Crystal record: TiPdTe4 (Cm)

This crystal was built from VPdTe4 (Cm) by replacing V by Ti.

VASP relaxed the cell in r2SCAN+rVV10, with PBE PAW potentials (Ti_sv, Pd, Te), a 500 eV cutoff, Gaussian smearing of 0.1 eV. That geometry also served for the hybrid HSE06 (VASP). A copy was also relaxed with rev-vdW-DF2 (VASP).

Computing times, on virtual CPUs of a shared Intel Xeon server
Method | k-points | One run
r2SCAN+rVV10 (VASP) | 10×7×10 | 2.5 min on 12 CPUs
rev-vdW-DF2 (VASP) | 10×7×10 | 1.7 min on 8 CPUs
HSE06 (VASP) | 8×6×8 | 27 min on 16 CPUs
One run is the wall time to compute the 6-atom cell from scratch, at fixed geometry with those k-points, plus any analysis of its bands, orbitals and charges, which differs between methods. HSE06 (VASP) takes its exact exchange from every second k-point along each axis.

HSE06 tends to make a metal's bands too wide and its moments too large, so a GGA is often nearer to measurement. The density of states is a broadened average over interpolated bands, and can be 20% or more from the value at the Fermi level itself.

Monoclinic, Cm (No. 8), with a = 13.849 Å, b = 3.880 Å, c = 6.499 Å, β = 113.4°
Ti 2a (0.4871, 0, 0.585)
Pd 2a (0.0014, 0, 0.011)
Te 2a (0.1014, 0, 0.464), 2a (0.3913, 0, 0.110), 2a (0.6402, 0, 0.988), 2a (0.8481, 0, 0.579)

Formation energy (eV/atom): r2SCAN+rVV10 gives −0.541, rev-vdW-DF2 gives −0.479
Volume per atom (Å³): r2SCAN+rVV10 gives 26.70, rev-vdW-DF2 gives 25.97
Density of states at E_F (states/eV per atom): r2SCAN+rVV10 gives 0.36, HSE06 gives 0.24, rev-vdW-DF2 gives 0.45

It has no band gap in r2SCAN+rVV10, and the states at the Fermi level are mainly Te p and Pd d. It has none in HSE06 either.